Relaxed structures: Cd2Zn5S4Se3

In Cd2Zn5S4Se3, every Zn atom was replaced by Mg or Hg. Each began in the structure of Cd2Zn5S4Se3, and the atoms and the lattice relaxed within its symmetry.

Cd2Zn5S4Se3 (R3m), relaxed in r2SCAN (VASP):
{"group": "R3m", "cell": {"a": 3.974, "c": 69.017}, "sites": [["Cd", "3a", 0, 0, 0.1448], ["Cd", "3a", 0, 0, 0.9979], ["S", "3a", 0, 0, 0.2471], ["S", "3a", 0, 0, 0.3939], ["S", "3a", 0, 0, 0.5364], ["S", "3a", 0, 0, 0.8261], ["Se", "3a", 0, 0, 0.1066], ["Se", "3a", 0, 0, 0.6818], ["Se", "3a", 0, 0, 0.9598], ["Zn", "3a", 0, 0, 0.2808], ["Zn", "3a", 0, 0, 0.4276], ["Zn", "3a", 0, 0, 0.5702], ["Zn", "3a", 0, 0, 0.7172], ["Zn", "3a", 0, 0, 0.8597]]}

Cd2Mg5S4Se3 (R3m), relaxed in r2SCAN (VASP):
{"group": "R3m", "cell": {"a": 4.126, "c": 70.78}, "sites": [["Cd", "3a", 0, 0, 0.0014], ["Cd", "3a", 0, 0, 0.855], ["Mg", "3a", 0, 0, 0.1413], ["Mg", "3a", 0, 0, 0.2833], ["Mg", "3a", 0, 0, 0.4297], ["Mg", "3a", 0, 0, 0.5717], ["Mg", "3a", 0, 0, 0.7179], ["S", "3a", 0, 0, 0.1758], ["S", "3a", 0, 0, 0.4642], ["S", "3a", 0, 0, 0.6063], ["S", "3a", 0, 0, 0.7525], ["Se", "3a", 0, 0, 0.0387], ["Se", "3a", 0, 0, 0.3196], ["Se", "3a", 0, 0, 0.8925]]}

Cd2Mg5S4Se3 (R3m), relaxed in PBEsol (VASP):
{"group": "R3m", "cell": {"a": 4.117, "c": 70.465}, "sites": [["Cd", "3a", 0, 0, 0.1451], ["Cd", "3a", 0, 0, 0.9987], ["Mg", "3a", 0, 0, 0.2822], ["Mg", "3a", 0, 0, 0.4284], ["Mg", "3a", 0, 0, 0.5703], ["Mg", "3a", 0, 0, 0.7166], ["Mg", "3a", 0, 0, 0.8586], ["S", "3a", 0, 0, 0.2474], ["S", "3a", 0, 0, 0.3936], ["S", "3a", 0, 0, 0.5356], ["S", "3a", 0, 0, 0.8239], ["Se", "3a", 0, 0, 0.1078], ["Se", "3a", 0, 0, 0.6802], ["Se", "3a", 0, 0, 0.9615]]}

Cd2Hg5S4Se3 (R3m), relaxed in PBEsol (VASP):
{"group": "R3m", "cell": {"a": 4.229, "c": 72.581}, "sites": [["Cd", "3a", 0, 0, 0.1452], ["Cd", "3a", 0, 0, 0.9996], ["Hg", "3a", 0, 0, 0.283], ["Hg", "3a", 0, 0, 0.4285], ["Hg", "3a", 0, 0, 0.5704], ["Hg", "3a", 0, 0, 0.7158], ["Hg", "3a", 0, 0, 0.8575], ["S", "3a", 0, 0, 0.248], ["S", "3a", 0, 0, 0.3935], ["S", "3a", 0, 0, 0.5352], ["S", "3a", 0, 0, 0.8222], ["Se", "3a", 0, 0, 0.1087], ["Se", "3a", 0, 0, 0.6792], ["Se", "3a", 0, 0, 0.9633]]}
